Relaxed structures: La3Ti2N3O4

A uniaxial stress strained La3Ti2N3O4 along [110]. Positive strain is tensile. The atoms and the rest of the lattice relaxed, so that the only stress is the imposed one.

La3Ti2N3O4 (I-4m2), unstable to distortion according to a learned potential, relaxed in PBE (VASP):
{"group": "I-4m2", "cell": {"a": 3.946, "c": 20.784}, "sites": [["La", "2a", 0, 0, 0], ["La", "4e", 0, 0, 0.1821], ["N", "2b", 0, 0, 0.5], ["N", "4f", 0, 0.5, 0.0993], ["O", "4e", 0, 0, 0.2949], ["O", "4f", 0, 0.5, 0.6051], ["Ti", "4e", 0, 0, 0.4071]]}

La3Ti2N3O4 (I-4m2), -2% uniaxial strain along [110], relaxed in PBE (VASP):
{"group": "F222", "cell": {"a": 5.469, "b": 5.602, "c": 20.948}, "sites": [["La", "4a", 0, 0, 0], ["La", "8g", 0, 0, 0.1824], ["N", "4b", 0, 0, 0.5], ["N", "8h", 0.25, 0.25, 0.0995], ["O", "8g", 0, 0, 0.2948], ["O", "8h", 0.25, 0.25, 0.6053], ["Ti", "8g", 0, 0, 0.4077]]}

La3Ti2N3O4 (I-4m2), -1% uniaxial strain along [110], relaxed in PBE (VASP):
{"group": "F222", "cell": {"a": 5.525, "b": 5.591, "c": 20.864}, "sites": [["La", "4c", 0.25, 0.25, 0.25], ["La", "8h", 0.25, 0.25, 0.0678], ["N", "4d", 0.25, 0.25, 0.75], ["N", "8g", 0, 0, 0.3494], ["O", "8g", 0, 0, 0.1448], ["O", "8h", 0.25, 0.25, 0.5448], ["Ti", "8h", 0.25, 0.25, 0.6574]]}

La3Ti2N3O4 (I-4m2), +1% uniaxial strain along [110], relaxed in PBE (VASP):
{"group": "F222", "cell": {"a": 5.571, "b": 5.637, "c": 20.708}, "sites": [["La", "4b", 0, 0, 0.5], ["La", "8g", 0, 0, 0.318], ["N", "4a", 0, 0, 0], ["N", "8h", 0.25, 0.25, 0.0993], ["O", "8g", 0, 0, 0.2051], ["O", "8h", 0.25, 0.25, 0.6051], ["Ti", "8g", 0, 0, 0.0931]]}

La3Ti2N3O4 (I-4m2), +2% uniaxial strain along [110], relaxed in PBE (VASP):
{"group": "F222", "cell": {"a": 5.561, "b": 5.692, "c": 20.635}, "sites": [["La", "4a", 0, 0, 0], ["La", "8g", 0, 0, 0.1818], ["N", "4b", 0, 0, 0.5], ["N", "8h", 0.25, 0.25, 0.5992], ["O", "8g", 0, 0, 0.2949], ["O", "8h", 0.25, 0.25, 0.1051], ["Ti", "8g", 0, 0, 0.4067]]}

La3Ti2N3O4 (I-4m2), +2% uniaxial strain along [110], other dimensions held, relaxed in PBE (VASP):
{"group": "F222", "cell": {"a": 5.581, "b": 5.692, "c": 20.784}, "sites": [["La", "4b", 0, 0, 0.5], ["La", "8g", 0, 0, 0.3181], ["N", "4a", 0, 0, 0], ["N", "8h", 0.25, 0.25, 0.0991], ["O", "8g", 0, 0, 0.2053], ["O", "8h", 0.25, 0.25, 0.6051], ["Ti", "8g", 0, 0, 0.093]]}
